Relaxed structures: RbBiF6

One point defect at a time was put into RbBiF6: F vacancy; O interstitial. The perfect cell has 24 atoms. Its lattice was held, and the atoms relaxed.

RbBiF6 (R-3), relaxed in HSE06:
{"group": "R-3", "cell": {"a": 7.922, "c": 8.103}, "sites": [["Bi", "3b", 0, 0, 0.5], ["F", "18f", 0.0691, 0.8417, 0.6465], ["Rb", "3a", 0, 0, 0]]}

RbBiF6 (R-3), relaxed in r2SCAN+D3(BJ):
{"group": "R-3", "cell": {"a": 7.646, "c": 7.708}, "sites": [["Bi", "3b", 0, 0, 0.5], ["F", "18f", 0.0531, 0.822, 0.6561], ["Rb", "3a", 0, 0, 0]]}

A neutral F vacancy in RbBiF6 (R-3), 24-atom cell, spin-polarized, relaxed in HSE06:
23
Lattice="-7.9218 0 0 3.9609 -6.8605 0 0 0 8.1032" pbc="T T T"
F -3.652 -3.919 0.113
F -2.916 -1.264 0.274
F -5.563 -1.932 0.439
Bi -3.95 -2.486 1.466
F 2.42 -6.664 2.546
F -2.672 -6.069 2.472
Rb 0.021 -4.819 2.479
F -2.333 -2.998 2.493
F -5.014 -3.714 2.622
F -4.267 -1.035 2.8
F 0.406 -1.917 3.164
Bi 0.031 -0.094 3.879
F 0.359 -5.711 5.245
F -6.39 -0.103 5.333
F -1.258 -0.671 5.43
F -1.58 -3.751 5.603
Rb -3.972 -1.74 5.627
F 1.222 -3.13 5.762
Bi -0.029 -4.373 6.678
F -1.148 -5.676 7.681
F 1.494 -5.054 7.769
Rb -0.001 -0.048 8.041
F -0.408 -3.016 8.084

A neutral F vacancy in RbBiF6 (R-3), 24-atom cell, spin-polarized, relaxed in PBEsol:
23
Lattice="-7.8256 0 0 3.9128 -6.7771 0 0 0 7.9043" pbc="T T T"
F -3.508 -3.889 0.105
F -2.845 -1.185 0.222
F -5.497 -1.938 0.301
Bi -3.895 -2.417 1.428
Rb 0.01 -4.728 2.444
F 2.336 -6.538 2.508
F -2.678 -5.834 2.455
F -4.961 -3.649 2.615
F -2.285 -2.828 2.554
F -4.322 -0.919 2.714
F 0.471 -1.892 2.889
Bi 0.036 -0.14 3.795
F 0.394 -5.751 5.115
F -6.287 -0.116 5.276
F -1.634 -3.824 5.411
F -1.244 -0.78 5.354
F 1.144 -3.093 5.494
Rb -3.927 -1.811 5.457
Bi -0.04 -4.36 6.515
F -1.106 -5.675 7.604
F 1.551 -4.941 7.609
F -0.449 -2.961 7.903
Rb 0.012 -0.064 7.877

A neutral F vacancy in RbBiF6 (R-3), 24-atom cell, spin-polarized, relaxed in r2SCAN:
23
Lattice="-7.7106 0 0 3.8553 -6.6776 0 0 0 7.7965" pbc="T T T"
Rb 0.022 -0.111 0.044
F -3.401 -3.833 0.13
F -2.799 -1.129 0.141
F -5.439 -1.969 0.233
Bi -3.831 -2.324 1.381
F 2.25 -6.389 2.501
F -2.662 -5.574 2.492
Rb 0.019 -4.516 2.487
F -2.238 -2.651 2.544
F -4.868 -3.517 2.63
F -4.311 -0.794 2.585
F 0.485 -1.64 2.812
Bi -3.86 -6.655 3.824
F 0.453 -5.811 5.094
F -6.161 -0.175 5.222
F -1.648 -3.956 5.302
F 1.083 -3.163 5.32
Rb -3.885 -1.941 5.288
F -1.179 -0.963 5.261
Bi -0.048 -4.394 6.429
F 1.569 -4.858 7.525
F -1.072 -5.675 7.576
F -0.488 -2.954 7.751

A neutral F vacancy in RbBiF6 (R-3), 24-atom cell, spin-polarized, relaxed in r2SCAN+D3(BJ):
23
Lattice="-7.646 0 0 3.823 -6.6216 0 0 0 7.7075" pbc="T T T"
Rb 0.023 -0.102 0.049
F -3.356 -3.797 0.108
F -2.773 -1.095 0.119
F -5.406 -1.956 0.202
Bi -3.801 -2.29 1.358
F 2.211 -6.327 2.476
F -2.649 -5.486 2.473
Rb 0.018 -4.459 2.472
F -2.213 -2.601 2.531
F -4.831 -3.484 2.611
F -4.299 -0.761 2.553
F 0.492 -1.607 2.755
Bi -3.834 -6.589 3.795
F 0.476 -5.798 5.045
F -1.647 -3.961 5.222
F 1.073 -3.151 5.229
Rb -3.857 -1.967 5.216
F -1.16 -1.009 5.206
F -6.095 -0.183 5.179
Bi -0.047 -4.372 6.36
F -1.06 -5.641 7.525
F 1.576 -4.805 7.457
F -0.497 -2.921 7.664

A neutral O interstitial in RbBiF6 (R-3), 24-atom cell, relaxed in HSE06:
25
Lattice="-7.9218 0 0 3.9609 -6.8605 0 0 0 8.1032" pbc="T T T"
F 1.492 -4.989 -0.001
F -2.866 -1.25 0.112
F -3.694 -3.846 0.175
F -5.62 -1.851 0.21
Bi -4.053 -2.274 1.346
F -4.361 -0.629 2.417
F 0.133 -1.491 2.511
F -2.996 -5.7 2.602
Rb -0.087 -4.53 2.611
F -5.2 -3.311 2.601
F -2.527 -2.721 2.551
F 2.266 -6.33 3.036
Bi 0 -0.036 3.887
O -6.033 -0.613 4.597
F -0.964 -1.245 5.157
F -4.102 -5.466 5.285
F -1.33 -4.298 5.357
Rb -3.69 -2.507 5.413
F 1.359 -3.657 5.563
F 0.561 -6.311 5.771
F -6.144 -0.696 5.996
Bi 0.084 -4.64 6.73
F -0.411 -2.981 7.706
F -1.195 -5.596 7.916
Rb 3.797 -6.834 8.064

A neutral O interstitial in RbBiF6 (R-3), 24-atom cell, relaxed in PBEsol:
25
Lattice="-7.8256 0 0 3.9128 -6.7771 0 0 0 7.9043" pbc="T T T"
F 1.536 -4.879 0.036
F -3.586 -3.833 0.1
F -2.871 -1.179 0.051
F -5.615 -1.906 0.166
Bi -4.01 -2.275 1.307
F 0.208 -1.539 2.411
F -4.378 -0.633 2.407
F -2.963 -5.595 2.459
F -2.441 -2.665 2.514
Rb -0.084 -4.495 2.573
F -5.111 -3.363 2.596
F 2.198 -6.333 2.861
Bi 0.003 -0.044 3.77
O -5.883 -0.54 4.501
F -0.937 -1.27 5.086
F -4.122 -5.365 5.173
F -1.394 -4.266 5.226
Rb -3.661 -2.473 5.268
F 1.296 -3.506 5.381
F 0.611 -6.21 5.565
F -5.987 -0.585 5.916
Bi 0.077 -4.562 6.583
F -0.477 -2.92 7.602
F -1.142 -5.585 7.814
Rb 3.705 -6.766 7.852

A neutral O interstitial in RbBiF6 (R-3), 24-atom cell, relaxed in r2SCAN:
25
Lattice="-7.7106 0 0 3.8553 -6.6776 0 0 0 7.7965" pbc="T T T"
F -2.844 -1.134 0.02
F 1.55 -4.785 0.052
F -3.463 -3.804 0.069
F -5.537 -1.951 0.104
Bi -3.944 -2.266 1.264
F -4.372 -0.637 2.341
F -2.943 -5.463 2.416
F 0.283 -1.535 2.375
F -2.375 -2.592 2.474
Rb -0.085 -4.447 2.591
F -5.018 -3.364 2.555
F 2.144 -6.31 2.775
Bi 0.003 -0.044 3.708
O -5.765 -0.478 4.429
F -0.9 -1.287 5.016
F -4.131 -5.273 5.086
F -1.433 -4.233 5.211
Rb -3.645 -2.4 5.186
F 1.226 -3.39 5.323
F 0.638 -6.094 5.467
F -5.873 -0.449 5.849
Bi 0.065 -4.494 6.529
F -0.521 -2.89 7.571
Rb -0.194 -0.007 7.739
F -1.088 -5.563 7.77

A neutral O interstitial in RbBiF6 (R-3), 24-atom cell, relaxed in r2SCAN+D3(BJ):
25
Lattice="-7.646 0 0 3.823 -6.6216 0 0 0 7.7075" pbc="T T T"
F -1.077 -5.533 0.002
F -3.42 -3.784 0.038
F 1.549 -4.739 0.072
F -5.511 -1.955 0.094
Bi -3.91 -2.258 1.242
F 0.305 -1.539 2.342
F -4.342 -0.633 2.321
F -2.915 -5.402 2.372
F -2.332 -2.569 2.443
F -4.968 -3.359 2.541
Rb -0.079 -4.415 2.58
F 2.116 -6.276 2.714
Bi 0.004 -0.042 3.662
O -5.699 -0.456 4.38
F -4.119 -5.215 5.033
F -0.893 -1.286 4.973
Rb -3.62 -2.371 5.115
F -1.444 -4.201 5.153
F 1.206 -3.334 5.258
F 0.646 -6.036 5.385
F -5.807 -0.422 5.8
Bi 0.06 -4.453 6.464
F -0.54 -2.86 7.514
Rb -0.198 -0.01 7.648
F -2.831 -1.11 7.702
